Trigonal V2NbC3 from first principles

This crystal was derived from Ta2NbC3 (P-3m1; itself made from TaC by substitution) by replacing Ta by V.

The DFT code relaxed the cell in PBE, with the DFT code's soft PAW datasets, plane waves to 420 eV, Gaussian smearing of 0.1 eV. A copy was also relaxed with the machine-learned potential MACE-MPA-0 and r2SCAN+D3(BJ).

Computing times, on virtual CPUs of a shared Intel Xeon (Granite Rapids) server
Method | k-points | One run
PBE | 13×13×5 | 23 s on 1 CPU
r2SCAN+D3(BJ) | 13×13×5 | 14 s on 1 CPU
MACE-MPA-0 | n/a | under 1 s on 1 CPU
One run is the wall time to compute the 6-atom cell from scratch, at fixed geometry with those k-points, plus any analysis of its bands, orbitals and charges, which differs between methods.

The density of states is a broadened average over interpolated bands, and can be 20% or more from the value at the Fermi level itself. The formation energy's elemental references include diamond-cubic C.

The crystal is trigonal (P-3m1). Its primitive cell in POSCAR format:
V2NbC3
1.0
3.0323 0 0
-1.5161 2.626 0
0 0 7.3626
C Nb V
3 1 2
Direct
0.3333 0.6667 0.1816
0 0 0.5
0.6667 0.3333 0.8184
0 0 0
0.3333 0.6667 0.6591
0.6667 0.3333 0.3409

At 0 K, MACE-MPA-0 finds no imaginary vibration in a supercell of 24 atoms.

Formation energy (eV/atom): PBE gives −0.497, MACE-MPA-0 gives −0.444, r2SCAN+D3(BJ) gives −0.586
Volume per atom (Å³): PBE gives 9.77, MACE-MPA-0 gives 9.81, r2SCAN+D3(BJ) gives 9.60
Bulk modulus (GPa): MACE-MPA-0 gives 322
Density of states at E_F (states/eV per atom): PBE gives 0.51, r2SCAN+D3(BJ) gives 0.47

It has no band gap in PBE, and the states at the Fermi level are mainly V d.